Crystal record: NiAgCu2 (Pmm2)

This crystal was derived from CoAgCu2 (Pmm2; itself made from NiCu by substitution) by replacing Co by Ni.

How was it computed?
PBEsol: plane-wave DFT (VASP), gave the structure
PET-OMat-S: machine-learned potential, relaxed for itself

Computing times, on virtual CPUs of a shared Intel Xeon server
Method | k-points | One run
PBEsol (VASP) | 16×10×9 | 2.1 min on 1 CPU
PET-OMat-S | n/a | under 1 s on 1 CPU
One run is the wall time to compute the 4-atom cell from scratch, at fixed geometry with those k-points, plus any analysis of its bands, orbitals and charges, which differs between methods.

The properties listed below are for a state with no moment on Ni. The Fermi velocity is from interpolated bands, which at times puts it 10 to 20% too low. The density of states is a broadened average over interpolated bands, and can be 20% or more from the value at the Fermi level itself.

Where are the atoms?
data_NiAgCu2
_symmetry_space_group_name_H-M 'Pmm2'
_symmetry_Int_Tables_number 25
_cell_length_a 2.635
_cell_length_b 4.211
_cell_length_c 4.503
_cell_angle_alpha 90
_cell_angle_beta 90
_cell_angle_gamma 90
loop_
_atom_site_label
_atom_site_fract_x
_atom_site_fract_y
_atom_site_fract_z
Ni1 0.5 0 0.3347
Cu1 0.5 0.5 0.016
Cu2 0 0.5 0.4839
Ag1 0 0 0.832

What does the calculation predict?
Property | Method and value
Formation energy (eV/atom) | PBEsol gives 0.141, PET-OMat-S gives 0.142
Volume per atom (Å³) | PBEsol gives 12.49, PET-OMat-S gives 13.07
Bulk modulus (GPa) | PET-OMat-S gives 136
Density of states at E_F (states/eV per atom) | PBEsol gives 0.54
Mean Fermi velocity (10⁵ m/s) | PBEsol gives 4.8

It has no band gap in PBEsol.

What is known of its stability?
At 0 K, PET-OMat-S finds no imaginary vibration in a supercell of 64 atoms. In PBEsol it is unstable against its elements.